MgAgHg2Te4 (Ama2)

This crystal was derived from MgAgZn2Se4 (I-42m) by rearranging the Zn and Ag atoms into a pattern of space group Ama2, then replacing Se by Te, then replacing Zn by Hg.

Method
r2SCAN: meta-GGA DFT (our DFT code), gave the structure
HSE06: hybrid DFT (our DFT code), relaxed for itself
PBEsol: plane-wave DFT (our DFT code), relaxed for itself

Computing times, on virtual CPUs of a shared AMD EPYC server
Method | k-points | One run
r2SCAN (our DFT code) | 4×4×4 | 2.2 min on 2 CPUs
PBEsol (our DFT code) | 4×4×4 | 87 s on 2 CPUs
r2SCAN+SOC (our DFT code) | 4×4×4 | 3.3 min on 8 CPUs
HSE06 (our DFT code) | 4×4×4 | 2.1 min on 12 CPUs
HSEsol (our DFT code) | 4×4×4 | 1.7 min on 12 CPUs
One run is the wall time to compute the 16-atom cell from scratch, at fixed geometry with those k-points, plus any analysis of its bands, orbitals and charges, which differs between methods.

HSE06 tends to make a metal's bands too wide and its moments too large, so a GGA is often nearer to measurement. The density of states is a broadened average over interpolated bands, and can be 20% or more from the value at the Fermi level itself.

Structure
The crystal is orthorhombic (Ama2). Its primitive cell in extended XYZ format, in Å:
16
Lattice="-3.2314 3.2314 6.531 3.2314 -3.2314 6.531 6.4262 6.4262 0" pbc="T T T"
Mg -0.013 0.013 6.52
Mg -0.005 6.431 6.52
Hg -0.009 3.222 9.732
Hg 3.204 6.435 9.732
Hg -3.186 3.186 6.542
Hg 3.168 3.258 6.542
Ag 3.204 6.435 3.318
Ag -0.009 3.222 3.318
Te 1.61 -1.61 4.913
Te 1.582 4.844 4.858
Te 1.576 1.671 1.651
Te 4.884 4.789 8.183
Te -1.6 1.6 4.858
Te 4.834 1.592 4.913
Te 1.637 1.542 8.183
Te 4.755 4.851 1.651

Stability
At 0 K, PBEsol finds no imaginary vibration at the zone centre.

Properties
Formation energy (eV/atom): r2SCAN gives −0.321, HSE06 gives −0.351, PBEsol gives −0.226
Volume per atom (Å³): r2SCAN gives 33.91, HSE06 gives 33.91, PBEsol gives 32.95
Bulk modulus (GPa): r2SCAN gives 40, PBEsol gives 42
Density of states within 0.4 eV of E_F (states/eV per atom): r2SCAN gives 0.46, HSE06 gives 0.42, PBEsol gives 0.44

It has no band gap in r2SCAN, and the states at the Fermi level are mainly Te p. It has none in HSE06 or HSEsol either. Local-orbital LDA in the program CP2K has no result, as its relaxation didn't settle in 14 steps.